Computed properties of Sn2Ge3Te5 (R-3m)

The starting structure is that of GeTe (Fm-3m), with 2/5 of the Ge replaced by Sn in one ordered arrangement.

VASP relaxed the cell in r2SCAN, with PBE PAW potentials (Ge_d, Sn_d, Te), a 500 eV cutoff, Gaussian smearing of 0.1 eV. That geometry also served for the hybrid HSE06 (VASP). A copy was also relaxed with PBEsol (VASP) and the machine-learned potential PET-OMat-S.

Computing times, on virtual CPUs of a shared AMD EPYC server
Method | k-points | One run
r2SCAN (VASP) | 9×9×9 | 3 min on 16 CPUs
PBEsol (VASP) | 9×9×9 | 3.4 min on 8 CPUs
HSE06 (VASP) | 4×4×4 | 26 min on 16 CPUs
PET-OMat-S | n/a | under 1 s on 1 CPU
One run is the wall time to compute the 10-atom cell from scratch, at fixed geometry with those k-points, plus any analysis of its bands, orbitals and charges, which differs between methods. Semilocal runs correct the energies, forces and stresses of HSE06 (VASP) for a coarse k-mesh, and a single run's time leaves them out.

A machine-learned potential finds that this structure, once disturbed, distorts and gains at least 15 meV per atom. Spin-orbit coupling is left out of the properties listed below, though the crystal holds Te. The HSE06 k-mesh is coarse, which can put its gap about 0.1 eV off.

The crystal is trigonal (R-3m). Its primitive cell in extended XYZ format, in Å:
10
Lattice="-2.163 3.7465 0 2.163 3.7465 0 -2.163 -1.2488 -17.7561" pbc="T T T"
Ge -2.163 1.249 -14.396
Ge 0 0 0
Ge 0 4.995 -3.36
Sn -2.163 3.746 -10.797
Sn 0 2.498 -6.959
Te 0 2.498 -12.716
Te -2.163 3.746 -16.073
Te 0 2.498 -1.683
Te -2.163 3.746 -5.04
Te -2.163 1.249 -8.878

Sn has 6 Te at 3.15 Å; Ge has 6 Te at 3.01 Å.

At 0 K, PET-OMat-S finds it unstable, with imaginary vibration at the zone centre (down to 79i cm⁻¹).

Method | Band gap (eV) | Formation energy (eV/atom) | Volume per atom (Å³) | Bulk modulus (GPa)
r2SCAN | 0.00 | −0.096 | 28.78 | n/a
HSE06 | 0.23 | n/a | n/a | n/a
PBEsol | 0.00 | −0.161 | 27.78 | n/a
PET-OMat-S | n/a | −0.159 | 29.29 | 41

It has no band gap in r2SCAN.